Computed properties of Sc4GaN5 (R-3m)

This crystal was built from Sc4InN5 (R-3m; itself made from ScN by substitution) by replacing In by Ga.

Method
The geometry is from PBEsol (Quantum ESPRESSO, 50 Ry cutoff) under symmetry constraints. Single-point runs followed with rSCAN (VASP) and PBE+rVV10L (VASP). Values from the machine-learned potential MACE-MPA-0+D3(BJ) follow a separate relaxation.

Computing times, on virtual CPUs of a shared server
Method | k-points | One run
PBEsol (Quantum ESPRESSO) | 9×9×9 | 2.6 min on 8 CPUs
PBE+rVV10L (VASP) | 9×9×9 | not given
rSCAN (VASP) | 9×9×9 | not given
MACE-MPA-0+D3(BJ) | n/a | under 1 s on 1 CPU
One run is the wall time to compute the 10-atom cell from scratch, at fixed geometry with those k-points, plus any analysis of its bands, orbitals and charges, which differs between methods.

Structure
Trigonal, R-3m (No. 166, hexagonal axes), with a = 3.138 Å, c = 37.942 Å
N 6c (0, 0, 0.3022), 6c (0, 0, 0.0985), 3b (0, 0, 1/2)
Sc 6c (0, 0, 0.3976), 6c (0, 0, 0.2007)
Ga 3a (0, 0, 0)

Sc has 6 N at 2.21 to 2.23 Å; Ga has 6 N at 2.16 Å.

Stability
At 0 K, MACE-MPA-0+D3(BJ) finds no imaginary vibration in a supercell of 40 atoms.

Properties
Property | Method and value
Band gap (eV) | PBEsol gives 0.28, rSCAN gives 0.72, PBE+rVV10L gives 0.32
Formation energy (eV/atom) | PBEsol gives −1.705, MACE-MPA-0+D3(BJ) gives −1.737
Volume per atom (Å³) | PBEsol gives 10.79, MACE-MPA-0+D3(BJ) gives 10.82
Bulk modulus (GPa) | MACE-MPA-0+D3(BJ) gives 218
Harmonic-mean electron mass (m_e) | PBE+rVV10L gives 0.300
Harmonic-mean hole mass (m_e) | PBE+rVV10L gives 0.63